Sr12Ag2InGa (Cmmm)

This crystal was built from Sr6AgIn (I4/mmm) by replacing 50% of the In by Mg in an ordered pattern, then replacing Mg by Ga.

Method
We optimised the atoms and lattice with plane-wave r2SCAN in VASP, keeping the symmetry. For comparison we relaxed it with PBEsol (VASP) and the machine-learned potential MACE-MPA-0.

Computing times, on virtual CPUs of a shared Intel Xeon server
Method | k-points | One run
r2SCAN (VASP) | 4×4×4 | not given
r2SCAN (GPAW) | 4×4×4 | 19 min on 8 CPUs
PBEsol (VASP) | 4×4×4 | not given
MACE-MPA-0 | n/a | under 1 s on 1 CPU
One run is the wall time to compute the 16-atom cell from scratch, at fixed geometry with those k-points, plus any analysis of its bands, orbitals and charges, which differs between methods.

The density of states is a broadened average over interpolated bands, and can be 20% or more from the value at the Fermi level itself.

Structure
data_Sr12Ag2InGa
_symmetry_space_group_name_H-M 'Cmmm'
_symmetry_Int_Tables_number 65
_cell_length_a 8.061
_cell_length_b 21.073
_cell_length_c 8.065
_cell_angle_alpha 90
_cell_angle_beta 90
_cell_angle_gamma 90
loop_
_atom_site_label
_atom_site_fract_x
_atom_site_fract_y
_atom_site_fract_z
Sr1 0 0.2507 0
Sr2 0 0.2465 0.5
Sr3 0.2544 0.0892 0.2461
Ag1 0 0 0
Ag2 0 0.5 0.5
Ga1 0 0.5 0
In1 0 0 0.5

Properties
Property | Method and value
Formation energy (eV/atom) | r2SCAN gives −0.187, PBEsol gives −0.158, MACE-MPA-0 gives −0.172
Volume per atom (Å³) | r2SCAN gives 42.81, PBEsol gives 40.32, MACE-MPA-0 gives 42.68
Bulk modulus (GPa) | MACE-MPA-0 gives 18
Density of states within 0.4 eV of E_F (states/eV per atom) | r2SCAN gives 0.89, PBEsol gives 0.96

It has no band gap in r2SCAN.

Stability
At 0 K, MACE-MPA-0 finds no imaginary vibration in a supercell of 64 atoms.